Relaxed structures: ScFe3Mn3Sn6

Biaxial strain was applied to ScFe3Mn3Sn6 in the (0001) plane. Positive strain is tensile. The atoms and the rest of the lattice relaxed, so that the only stress is the imposed one.

ScFe3Mn3Sn6 (P6mm), -0.75% biaxial strain in the (0001) plane, spin-polarized, relaxed in PBE (Quantum ESPRESSO):
{"group": "P6mm", "cell": {"a": 5.366, "c": 8.983}, "sites": [["Fe", "3c", 0, 0.5, 0.2467], ["Mn", "3c", 0, 0.5, 0.7535], ["Sc", "1a", 0, 0, 0.0001], ["Sn", "1a", 0, 0, 0.33], ["Sn", "1a", 0, 0, 0.6711], ["Sn", "2b", "1/3", "2/3", 0.0001], ["Sn", "2b", "1/3", "2/3", 0.499]]}

ScFe3Mn3Sn6 (P6mm), +0.75% biaxial strain in the (0001) plane, spin-polarized, relaxed in PBE (Quantum ESPRESSO):
{"group": "P6mm", "cell": {"a": 5.447, "c": 8.926}, "sites": [["Fe", "3c", 0, 0.5, 0.2471], ["Mn", "3c", 0, 0.5, 0.7531], ["Sc", "1a", 0, 0, 0.0006], ["Sn", "1a", 0, 0, 0.3306], ["Sn", "1a", 0, 0, 0.6705], ["Sn", "2b", "1/3", "2/3", 0.0005], ["Sn", "2b", "1/3", "2/3", 0.4984]]}

ScFe3Mn3Sn6 (P6mm), +1.5% biaxial strain in the (0001) plane, spin-polarized, relaxed in PBE (Quantum ESPRESSO):
{"group": "P6mm", "cell": {"a": 5.487, "c": 8.896}, "sites": [["Fe", "3c", 0, 0.5, 0.2472], ["Mn", "3c", 0, 0.5, 0.7529], ["Sc", "1a", 0, 0, 0.0008], ["Sn", "1a", 0, 0, 0.3308], ["Sn", "1a", 0, 0, 0.6703], ["Sn", "2b", "1/3", "2/3", 0.0007], ["Sn", "2b", "1/3", "2/3", 0.4982]]}

ScFe3Mn3Sn6 (P6mm), +1.5% biaxial strain in the (0001) plane, other dimensions held, spin-polarized, relaxed in PBE (Quantum ESPRESSO):
{"group": "P6mm", "cell": {"a": 5.487, "c": 8.955}, "sites": [["Fe", "3c", 0, 0.5, 0.2471], ["Mn", "3c", 0, 0.5, 0.753], ["Sc", "1a", 0, 0, 0.0009], ["Sn", "1a", 0, 0, 0.3306], ["Sn", "1a", 0, 0, 0.6705], ["Sn", "2b", "1/3", "2/3", 0.0007], ["Sn", "2b", "1/3", "2/3", 0.4981]]}
